Relaxed structures from a DFT study of Sb on Ga's site in ZnInGaO4 (R3m)

They can include metastable forms and reference structures, such as a clean host or a free molecule. Learned potentials proposed many of the starting structures, and made any amorphous part.

A periodic cell (Ga8In9O36SbZn9, charge +2), relaxed in DD-RSH-CAM:
63
Lattice="-4.966 -8.6013 0 4.966 -8.6013 0 -1.6553 -4.7785 8.5883" pbc="T T T"
Zn -0.005 -5.734 0.001
O 0.01 -15.286 0.589
O -1.648 -12.42 0.586
O 1.657 -12.427 0.582
O -3.31 -9.56 0.575
O -0.002 -9.569 0.586
O 3.308 -9.572 0.589
O -1.665 -6.691 0.601
O 1.653 -6.691 0.566
O -0.006 -3.818 0.601
O 0.004 -17.207 2.518
Ga -0.051 -15.327 2.533
O -1.663 -14.343 2.51
O 1.658 -14.33 2.512
Ga -1.708 -12.453 2.534
Sb 1.655 -12.427 2.52
O -3.306 -11.47 2.525
O 0.008 -11.475 2.502
O 3.305 -11.476 2.51
Ga -3.306 -9.562 2.527
Ga -0.003 -9.499 2.533
Ga 3.314 -9.498 2.533
O -1.653 -8.607 2.525
O 1.656 -8.594 2.511
Ga -1.6 -6.729 2.542
Ga 1.655 -6.692 2.527
O 0.012 -5.743 2.516
Ga 0.059 -3.854 2.542
O 1.652 -12.424 4.441
O -1.659 -18.188 4.459
O -3.31 -15.294 4.471
O 0.021 -15.277 4.46
O -4.989 -12.417 4.468
O -1.625 -12.414 4.462
O -3.309 -9.561 4.469
O 0.005 -9.591 4.462
O -1.674 -6.678 4.469
In 0 -17.205 5.499
In -1.659 -14.331 5.516
In -3.305 -11.471 5.518
In -1.652 -8.609 5.519
In 1.649 -8.604 5.515
In 0.002 -5.736 5.536
In 1.654 -14.37 5.598
In 3.339 -11.452 5.599
In -0.038 -11.448 5.622
O -1.648 -16.252 6.558
O -3.31 -13.371 6.577
O 0.011 -13.378 6.582
O -4.952 -10.498 6.585
O -1.681 -10.499 6.603
O 1.658 -10.525 6.583
O -3.318 -7.667 6.585
O -0.009 -7.652 6.576
O -1.676 -4.768 6.587
Zn -1.739 -16.202 8.499
Zn -4.958 -10.6 8.524
Zn -3.235 -7.614 8.524
Zn -3.316 -13.382 8.566
Zn -0.004 -13.377 8.581
Zn 1.649 -10.514 8.582
Zn -0.004 -7.644 8.565
Zn -1.651 -4.784 8.586

A periodic cell (Ga8In9O36SbZn9), relaxed in DD-RSH-CAM:
63
Lattice="-4.966 -8.6013 0 4.966 -8.6013 0 -1.6553 -4.7785 8.5883" pbc="T T T"
Zn -4.96 -8.607 0.005
O 1.654 -12.427 0.35
O -1.675 -12.436 0.544
O -0.004 -9.541 0.546
O -1.641 -6.697 0.546
O 0.012 -3.838 0.544
O -0.006 -15.29 0.552
O -3.3 -9.567 0.57
O 3.306 -9.556 0.552
O 1.657 -6.695 0.553
O 0.002 -17.202 2.49
Ga -0.022 -15.322 2.525
O 1.67 -14.481 2.485
O -1.662 -14.343 2.502
Ga -1.719 -12.436 2.518
Sb 1.632 -12.4 2.488
O -3.321 -11.47 2.519
O -0.202 -11.359 2.482
O 3.465 -11.403 2.49
Ga -3.309 -9.56 2.521
Ga -0.025 -9.503 2.519
Ga 3.329 -9.523 2.526
O -1.661 -8.592 2.52
O 1.656 -8.598 2.503
Ga -1.619 -6.72 2.522
Ga 1.659 -6.696 2.516
O 0.014 -5.745 2.49
Ga 0.05 -3.843 2.522
O -1.654 -18.16 4.475
O -3.313 -15.293 4.46
O 0.001 -15.292 4.474
O -4.968 -12.449 4.477
O -1.653 -12.441 4.478
O -3.313 -9.559 4.458
O 0.012 -9.556 4.478
O -1.64 -6.678 4.475
O 1.663 -12.432 4.6
In 0.002 -17.204 5.538
In -1.657 -14.338 5.521
In -3.309 -11.476 5.504
In -1.652 -8.602 5.503
In 1.656 -8.602 5.52
In 0.003 -5.738 5.54
In 1.661 -14.355 5.586
In -0.017 -11.463 5.591
In 3.329 -11.467 5.584
O -1.671 -16.239 6.553
O -3.312 -13.38 6.578
O -0.016 -13.391 6.598
O -4.953 -10.527 6.557
O -1.667 -10.507 6.574
O 1.655 -10.497 6.596
O -3.293 -7.652 6.558
O -0.003 -7.647 6.575
O -1.639 -4.79 6.615
Zn -1.72 -16.215 8.52
Zn -4.958 -10.572 8.524
Zn -3.255 -7.628 8.524
Zn -3.313 -13.379 8.553
Zn -0.004 -13.384 8.574
Zn -1.652 -10.519 8.56
Zn 1.652 -10.515 8.572
Zn -0.004 -7.649 8.552

A periodic cell (Ga8In9O36SbZn9, charge +1, net moment 1 μB), relaxed in DD-RSH-CAM:
63
Lattice="-4.966 -8.6013 0 4.966 -8.6013 0 -1.6553 -4.7785 8.5883" pbc="T T T"
Zn -4.963 -8.606 0.001
O 1.654 -12.427 0.509
O 0.002 -15.289 0.575
O -1.657 -12.424 0.57
O -3.308 -9.561 0.579
O -0.003 -9.56 0.571
O 3.307 -9.565 0.574
O -1.657 -6.694 0.578
O 1.653 -6.691 0.564
O 0.001 -3.824 0.576
O -0.001 -17.204 2.512
Ga -0.04 -15.322 2.532
O 1.661 -14.387 2.503
O -1.665 -14.342 2.509
Ga -1.707 -12.444 2.529
Sb 1.647 -12.42 2.513
O -3.313 -11.472 2.524
O -0.062 -11.436 2.499
O 3.359 -11.45 2.502
Ga -3.309 -9.56 2.529
Ga -0.011 -9.507 2.53
Ga 3.316 -9.511 2.532
O -1.655 -8.601 2.525
O 1.654 -8.594 2.509
Ga -1.613 -6.723 2.536
Ga 1.655 -6.692 2.526
O 0.01 -5.742 2.508
Ga 0.049 -3.847 2.535
O -1.661 -18.177 4.469
O -3.313 -15.294 4.47
O 0.012 -15.281 4.47
O -4.983 -12.428 4.475
O -1.637 -12.423 4.473
O 1.653 -12.425 4.501
O -3.311 -9.56 4.469
O 0.006 -9.577 4.474
O -1.664 -6.678 4.476
In -0.003 -17.205 5.514
In -1.661 -14.331 5.523
In -3.308 -11.477 5.518
In -1.649 -8.605 5.518
In 1.648 -8.603 5.523
In 0.002 -5.736 5.54
In 1.655 -14.361 5.6
In -0.032 -11.453 5.618
In 3.333 -11.458 5.6
O -1.657 -16.246 6.559
O -3.313 -13.377 6.584
O 0 -13.383 6.593
O -4.952 -10.507 6.578
O -1.679 -10.502 6.595
O 1.656 -10.514 6.593
O -3.311 -7.662 6.577
O -0.006 -7.646 6.581
O -1.661 -4.777 6.602
Zn -1.724 -16.21 8.508
Zn -4.96 -10.585 8.527
Zn -3.247 -7.619 8.526
Zn -3.314 -13.382 8.566
Zn -0.005 -13.379 8.582
Zn -1.658 -10.514 8.582
Zn 1.649 -10.512 8.582
Zn -0.002 -7.645 8.564
